Relaxed structures: Cu2GeTe3

In Cu2GeTe3, one Ge atom in 6 was replaced by Ga, Pb or Bi. All runs used one cell of 36 atoms, in which the atoms and the lattice relaxed.

Cu2GeTe3 (Cc), relaxed in HISS:
{"group": "Cc", "cell": {"a": 7.299, "b": 12.722, "c": 7.302, "beta": 108.86}, "sites": [["Cu", "4a", 0.0143, 0.2523, 0.505], ["Cu", "4a", 0.4984, 0.4146, 0.4993], ["Ge", "4a", 0.0227, 0.4148, 0.0203], ["Te", "4a", 0.3802, 0.0844, 0.1344], ["Te", "4a", 0.3855, 0.2487, 0.6346], ["Te", "4a", 0.3931, 0.4155, 0.1267]]}

Cu2GeTe3 (Cc), relaxed in HSE06:
{"group": "Cc", "cell": {"a": 7.327, "b": 12.76, "c": 7.347, "beta": 108.99}, "sites": [["Cu", "4a", 0.0145, 0.2523, 0.5052], ["Cu", "4a", 0.4985, 0.4151, 0.4995], ["Ge", "4a", 0.0221, 0.4141, 0.0196], ["Te", "4a", 0.3788, 0.0851, 0.132], ["Te", "4a", 0.3852, 0.2502, 0.6358], ["Te", "4a", 0.3949, 0.4153, 0.1281]]}

Ga substituting for Ge in Cu2GeTe3 (Cc), 1 in 6, relaxed in r2SCAN:
36
Lattice="1.22 -6.3392 6.9139 1.2223 6.339 6.9133 -9.7451 -0.002 6.9335" pbc="T T T"
Cu -1.211 -1.064 3.472
Te -2.277 1.075 4.368
Cu -2.419 1.052 6.921
Cu -2.349 -3.173 6.963
Ga -5.973 -1.109 7.07
Te -3.496 -1.065 7.839
Te -7.291 1.104 7.8
Te 0.006 1.119 7.789
Te 0.177 5.257 7.834
Te 0.035 -3.227 7.86
Te -3.616 3.105 7.86
Cu -7.219 -3.172 10.415
Cu 0.091 -3.15 10.404
Cu -3.644 -1.058 10.39
Cu -3.572 3.191 10.404
Ge -3.566 -5.256 10.507
Ge -7.204 1.102 10.482
Ge 0.111 1.106 10.504
Te -4.838 -3.116 11.331
Te -8.519 -1.128 11.254
Te -1.216 -1.115 11.264
Te -4.711 1.078 11.296
Te -8.492 3.22 11.337
Te -1.194 3.225 11.331
Te -4.87 5.229 11.277
Cu -8.509 -5.285 13.872
Cu -4.782 -3.182 13.875
Cu -4.874 1.065 13.851
Cu -8.429 3.142 13.878
Ge -8.419 -1.105 13.966
Ge -1.107 -1.098 13.974
Te -2.439 1.131 14.708
Te -5.928 -1.075 14.751
Te -6.053 3.129 14.784
Cu -6.078 -1.062 17.303
Te -7.14 1.063 18.234

Ga substituting for Ge in Cu2GeTe3 (Cc), 1 in 6, relaxed in PBEsol:
36
Lattice="1.207 -6.2804 6.868 1.2103 6.2805 6.8676 -9.6776 -0.0028 6.8932" pbc="T T T"
Cu -1.206 -1.05 3.447
Te -2.241 1.07 4.35
Cu -2.331 -3.147 6.919
Cu -2.407 1.039 6.872
Ga -5.935 -1.102 7.022
Te -7.25 1.104 7.734
Te -0.011 1.121 7.723
Te 0.02 -3.221 7.819
Te -3.46 -1.058 7.797
Te -3.602 3.053 7.821
Te 0.193 5.203 7.792
Cu 0.09 -3.116 10.336
Cu -3.625 -1.043 10.321
Cu -3.549 3.166 10.338
Ge -3.545 -5.202 10.436
Cu -7.167 -3.142 10.352
Ge -7.157 1.094 10.414
Ge 0.104 1.1 10.432
Te -8.474 -1.134 11.172
Te -1.224 -1.119 11.179
Te -4.662 1.072 11.235
Te -4.853 5.166 11.197
Te -4.818 -3.063 11.271
Te -8.445 3.212 11.278
Te -1.203 3.22 11.269
Cu -8.455 -5.241 13.784
Cu -4.75 -3.155 13.787
Cu -4.848 1.049 13.76
Cu -8.371 3.108 13.792
Ge -8.367 -1.1 13.874
Ge -1.106 -1.091 13.88
Te -2.442 1.135 14.598
Te -5.874 -1.069 14.668
Te -6.023 3.081 14.701
Cu -6.045 -1.049 17.19
Te -7.076 1.056 18.13

Ga substituting for Ge in Cu2GeTe3 (Cc), 1 in 6, relaxed in HSE06:
36
Lattice="1.2379 -6.3745 6.9278 1.24 6.3731 6.9263 -9.7621 -0.0024 6.9248" pbc="T T T"
Cu -1.222 -1.079 3.47
Te -2.303 1.083 4.343
Cu -2.42 1.061 6.918
Cu -2.335 -3.196 6.967
Ga -5.963 -1.112 7.083
Te -3.494 -1.074 7.829
Te -7.296 1.084 7.838
Te 0.036 1.088 7.84
Te -3.595 3.158 7.841
Te 0.17 5.287 7.825
Te 0.069 -3.202 7.861
Cu -7.227 -3.182 10.418
Cu 0.112 -3.155 10.423
Cu -3.649 -1.076 10.39
Cu -3.568 3.22 10.406
Ge -3.552 -5.298 10.521
Ge -7.203 1.107 10.494
Ge 0.14 1.1 10.532
Te -4.818 -3.176 11.322
Te -8.513 -1.093 11.291
Te -1.188 -1.085 11.314
Te -4.73 1.085 11.281
Te -8.484 3.202 11.333
Te -1.162 3.201 11.329
Te -4.853 5.289 11.3
Cu -8.515 -5.301 13.875
Cu -4.773 -3.216 13.888
Cu -4.874 1.082 13.857
Cu -8.424 3.148 13.893
Ge -8.407 -1.102 13.981
Ge -1.074 -1.096 14.004
Te -5.936 -1.082 14.738
Te -2.4 1.102 14.755
Te -6.032 3.171 14.788
Cu -6.07 -1.082 17.308
Te -7.151 1.064 18.229

Pb substituting for Ge in Cu2GeTe3 (Cc), 1 in 6, relaxed in r2SCAN:
36
Lattice="1.2267 -6.375 6.972 1.23 6.3773 6.9735 -9.8201 -0.0017 6.9958" pbc="T T T"
Cu -1.228 -1.063 3.515
Te -2.307 1.082 4.396
Cu 1.188 -5.306 7.018
Cu -2.308 -3.222 6.986
Cu -2.401 1.063 6.966
Pb -6.012 -1.12 7.123
Te 0.015 1.126 7.865
Te -3.633 3.113 7.889
Te 0.159 5.296 7.93
Te 0.045 -3.219 7.961
Te -3.279 -1.091 7.985
Te -7.464 1.302 7.958
Cu -3.564 3.176 10.443
Ge -3.584 -5.257 10.534
Cu 0.097 -3.163 10.522
Cu -3.661 -1.069 10.514
Cu -7.301 -3.205 10.559
Ge -7.285 1.144 10.63
Ge 0.104 1.101 10.598
Te -4.906 5.256 11.123
Te -4.889 -3.144 11.423
Te -8.602 -1.124 11.353
Te -1.221 -1.123 11.386
Te -4.756 1.091 11.379
Te -1.195 3.238 11.41
Te -8.565 3.268 11.482
Cu -4.898 1.038 13.948
Cu -4.804 -3.163 13.979
Cu -8.527 3.175 14.029
Ge -8.495 -1.103 14.072
Ge -1.111 -1.108 14.094
Te -2.442 1.144 14.792
Te -6.001 -1.075 14.862
Te -6.207 2.949 15.009
Cu -6.174 -1.054 17.423
Te -7.222 1.056 18.429

Pb substituting for Ge in Cu2GeTe3 (Cc), 1 in 6, relaxed in PBEsol:
36
Lattice="1.213 -6.3164 6.9217 1.2172 6.3194 6.9237 -9.7467 -0.0021 6.9514" pbc="T T T"
Cu -1.222 -1.05 3.492
Te -2.268 1.074 4.38
Cu -2.294 -3.201 6.935
Cu -2.384 1.05 6.915
Cu 1.165 -5.266 6.96
Pb -5.962 -1.091 7.075
Te 0.005 1.135 7.79
Te -3.62 3.056 7.849
Te 0.028 -3.215 7.917
Te -3.226 -1.085 7.946
Te -7.431 1.321 7.888
Te 0.177 5.242 7.888
Cu 0.092 -3.133 10.447
Cu -3.643 -1.057 10.444
Cu -3.539 3.147 10.373
Ge -3.564 -5.209 10.461
Cu -7.245 -3.177 10.485
Ge 0.094 1.091 10.516
Ge -7.234 1.13 10.551
Te -4.892 5.187 11.036
Te -8.553 -1.138 11.259
Te -1.233 -1.134 11.294
Te -4.7 1.083 11.311
Te -1.204 3.232 11.341
Te -4.868 -3.093 11.355
Te -8.515 3.258 11.411
Cu -4.862 1.028 13.846
Cu -4.768 -3.13 13.881
Cu -8.457 3.151 13.928
Ge -8.438 -1.097 13.969
Ge -1.112 -1.102 13.992
Te -2.445 1.15 14.679
Te -5.939 -1.063 14.772
Te -6.165 2.911 14.909
Cu -6.144 -1.042 17.301
Te -7.154 1.05 18.312

Pb substituting for Ge in Cu2GeTe3 (Cc), 1 in 6, relaxed in HSE06:
36
Lattice="1.2531 -6.4063 6.9872 1.2554 6.4103 6.9904 -9.8114 0 6.9739" pbc="T T T"
Cu -1.236 -1.08 3.5
Te -2.323 1.093 4.36
Cu 1.203 -5.315 7.017
Cu -2.282 -3.249 6.985
Cu -2.406 1.097 6.95
Pb -5.988 -1.137 7.139
Te -3.292 -1.091 7.944
Te 0.048 1.084 7.926
Te -3.595 3.191 7.881
Te 0.159 5.326 7.91
Te 0.092 -3.186 7.957
Te -7.427 1.244 7.977
Cu 0.137 -3.164 10.536
Cu -3.648 -1.084 10.498
Cu -3.535 3.208 10.452
Ge -3.543 -5.289 10.551
Cu -7.273 -3.198 10.56
Ge -7.25 1.147 10.639
Ge 0.153 1.098 10.63
Te -4.86 5.323 11.191
Te -4.835 -3.204 11.409
Te -8.564 -1.074 11.391
Te -1.172 -1.083 11.428
Te -4.753 1.097 11.356
Te -1.139 3.206 11.409
Te -8.525 3.242 11.463
Cu -4.878 1.055 13.944
Cu -4.762 -3.201 13.986
Cu -8.502 3.175 14.027
Ge -8.444 -1.095 14.086
Ge -1.055 -1.094 14.117
Te -5.975 -1.087 14.845
Te -2.381 1.113 14.846
Te -6.155 3.012 15.008
Cu -6.129 -1.073 17.424
Te -7.193 1.067 18.399

Bi substituting for Ge in Cu2GeTe3 (Cc), 1 in 6, relaxed in r2SCAN:
36
Lattice="1.2292 -6.3208 6.9866 1.1898 6.3856 7.0523 -9.8212 0.0667 7.0692" pbc="T T T"
Cu -1.231 -1.032 3.52
Te -2.333 1.076 4.44
Cu 1.167 -5.225 7.044
Cu -2.321 -3.144 7
Bi -6.045 -0.893 7.014
Cu -2.393 1.026 7.015
Te 0.012 1.167 7.939
Te -3.636 3.076 7.906
Te 0.015 -3.158 8.01
Te 0.13 5.321 8.023
Te -3.351 -1.075 8.106
Te -7.531 1.435 8.195
Cu -3.534 3.123 10.449
Ge -3.604 -5.214 10.549
Cu 0.073 -3.112 10.583
Cu -7.29 -3.092 10.65
Cu -3.705 -1.032 10.65
Ge 0.092 1.134 10.688
Ge -7.318 1.246 10.812
Te -4.922 5.214 10.97
Te -1.247 -1.077 11.483
Te -8.623 -1.037 11.465
Te -4.773 1.144 11.514
Te -1.219 3.274 11.498
Te -4.901 -3.114 11.551
Te -8.608 3.363 11.658
Cu -4.836 -3.039 14.118
Cu -4.913 1.176 14.078
Ge -8.517 -0.992 14.183
Ge -1.137 -1.049 14.191
Cu -8.517 3.289 14.204
Te -2.458 1.234 14.89
Te -6.032 -0.938 14.98
Te -6.162 3.137 15.156
Cu -6.235 -0.932 17.547
Te -7.236 1.174 18.605

Bi substituting for Ge in Cu2GeTe3 (Cc), 1 in 6, relaxed in PBEsol:
36
Lattice="1.2211 -6.2623 6.9344 1.187 6.3218 6.9945 -9.7463 0.0593 7.0086" pbc="T T T"
Cu -1.225 -1.018 3.491
Te -2.292 1.07 4.422
Cu -2.298 -3.124 6.949
Bi -5.973 -0.881 6.946
Cu 1.153 -5.191 6.976
Cu -2.368 1.01 6.96
Te 0.011 1.166 7.853
Te -3.619 3.015 7.864
Te 0.01 -3.158 7.958
Te 0.153 5.258 7.966
Te -3.289 -1.071 8.063
Te -7.49 1.433 8.087
Cu -3.505 3.098 10.38
Ge -3.576 -5.16 10.477
Cu 0.079 -3.085 10.497
Cu -7.229 -3.068 10.553
Cu -3.666 -1.023 10.575
Ge 0.089 1.125 10.593
Ge -7.253 1.212 10.706
Te -4.913 5.147 10.87
Te -8.57 -1.06 11.348
Te -1.242 -1.091 11.383
Te -4.708 1.127 11.433
Te -1.219 3.266 11.421
Te -4.876 -3.06 11.473
Te -8.551 3.328 11.559
Cu -4.789 -3.018 14.006
Cu -4.868 1.156 13.964
Ge -1.127 -1.051 14.081
Ge -8.444 -0.998 14.056
Cu -8.438 3.247 14.077
Te -2.446 1.227 14.767
Te -5.956 -0.936 14.877
Te -6.11 3.096 15.027
Cu -6.208 -0.935 17.408
Te -7.159 1.16 18.455

Bi substituting for Ge in Cu2GeTe3 (Cc), 1 in 6, relaxed in HISS:
36
Lattice="1.2565 -6.3583 6.98 1.2336 6.3982 7.0198 -9.7727 0.0402 6.9915" pbc="T T T"
Cu -1.226 -1.059 3.497
Te -2.344 1.082 4.37
Cu 1.174 -5.242 7.013
Cu -2.258 -3.212 6.955
Bi -5.985 -0.986 7.046
Cu -2.392 1.059 6.969
Te -3.575 3.178 7.854
Te 0.134 5.334 7.943
Te 0.089 -3.117 7.978
Te -3.296 -1.109 7.997
Te 0.061 1.103 7.967
Te -7.468 1.338 8.122
Cu -3.49 3.16 10.413
Ge -3.526 -5.258 10.511
Cu -3.668 -1.07 10.545
Cu -7.234 -3.116 10.591
Cu 0.131 -3.125 10.563
Ge 0.155 1.106 10.652
Ge -7.247 1.215 10.728
Te -4.829 5.284 11.037
Te -4.809 -3.212 11.442
Te -8.532 -0.998 11.446
Te -4.759 1.123 11.391
Te -1.126 3.2 11.413
Te -1.174 -1.04 11.465
Te -8.507 3.291 11.547
Cu -4.761 -3.127 14.03
Cu -4.851 1.133 13.975
Ge -1.05 -1.056 14.134
Ge -8.416 -1.012 14.118
Cu -8.442 3.242 14.107
Te -5.972 -1.002 14.864
Te -2.354 1.145 14.858
Te -6.082 3.107 15.063
Cu -6.122 -0.997 17.442
Te -7.177 1.133 18.442

Bi substituting for Ge in Cu2GeTe3 (Cc), 1 in 6, relaxed in HSE06:
36
Lattice="1.2514 -6.3729 7.0122 1.2236 6.414 7.054 -9.8251 0.0449 7.0444" pbc="T T T"
Cu -1.236 -1.052 3.514
Te -2.352 1.085 4.406
Cu 1.166 -5.256 7.049
Cu -2.281 -3.208 6.995
Cu -2.407 1.041 7.008
Bi -6.024 -0.969 7.063
Te -3.608 3.151 7.898
Te 0.068 -3.14 8.027
Te 0.045 1.123 7.989
Te 0.133 5.345 7.993
Te -3.326 -1.112 8.065
Te -7.521 1.359 8.178
Cu -3.514 3.154 10.463
Ge -3.565 -5.271 10.563
Cu 0.113 -3.132 10.618
Cu -3.704 -1.068 10.617
Cu -7.278 -3.118 10.658
Ge 0.136 1.114 10.703
Ge -7.297 1.229 10.797
Te -4.878 5.276 11.049
Te -4.854 -3.203 11.523
Te -1.207 -1.055 11.519
Te -8.596 -1.012 11.5
Te -4.785 1.13 11.474
Te -1.156 3.23 11.48
Te -8.57 3.322 11.632
Cu -4.806 -3.129 14.118
Cu -4.895 1.143 14.061
Ge -1.083 -1.067 14.21
Ge -8.478 -1.015 14.198
Cu -8.489 3.259 14.198
Te -2.396 1.169 14.921
Te -6.012 -0.997 14.958
Te -6.126 3.122 15.157
Cu -6.186 -0.988 17.542
Te -7.225 1.144 18.562
